Crystal record: Ta4Ag7PdCu4 (I4mm)

This crystal was modelled from TaAu2Cu (P4/mmm) by replacing Au by Ag, then replacing 12.5% of the Ag by Pd in an ordered pattern.

Method
Structure relaxed by r2SCAN in the program VASP. Relaxed separately: PBEsol (Quantum ESPRESSO) and the machine-learned potential MACE-MPA-0.

Computing times, on virtual CPUs of a shared Intel Xeon server
Method | k-points | One run
r2SCAN (VASP) | 6×6×6 | not given
PBEsol (Quantum ESPRESSO) | 6×6×6 | 4.6 min on 16 CPUs
MACE-MPA-0 | n/a | under 1 s on 1 CPU
One run is the wall time to compute the 16-atom cell from scratch, at fixed geometry with those k-points, plus any analysis of its bands, orbitals and charges, which differs between methods.

The density of states is a broadened average over interpolated bands, and can be 20% or more from the value at the Fermi level itself.

Properties
Property | r2SCAN | PBEsol | MACE-MPA-0
Formation energy (eV/atom) | 0.191 | 0.146 | 0.181
Volume per atom (Å³) | 15.70 | 15.29 | 16.07
Bulk modulus (GPa) | n/a | n/a | 123
Density of states within 0.4 eV of E_F (states/eV per atom) | 0.48 | 0.51 | n/a

It has no band gap in r2SCAN.

Stability
At 0 K, MACE-MPA-0 finds no imaginary vibration in a supercell of 64 atoms. In r2SCAN it is unstable against its elements.

Structure
The crystal is tetragonal (I4mm). Its primitive cell in POSCAR format:
Ta4Ag7PdCu4
1.0
0 5.5879 0
-5.5879 0 0
2.7939 2.7939 8.0466
Cu Ta Pd Ag
4 4 1 7
Direct
0.7588 0.2412 0.498
0.7588 0.7568 0.498
0.2432 0.2412 0.498
0.2432 0.7568 0.498
0.9996 0.0004 0.0031
0.9996 0.5028 0.0031
0.4972 0.0004 0.0031
0.4972 0.5028 0.0031
0.1204 0.8796 0.2591
0.1125 0.3875 0.275
0.6125 0.8875 0.275
0.6099 0.3901 0.2802
0.8845 0.1155 0.7309
0.8868 0.6132 0.7264
0.3868 0.1132 0.7264
0.3887 0.6113 0.7225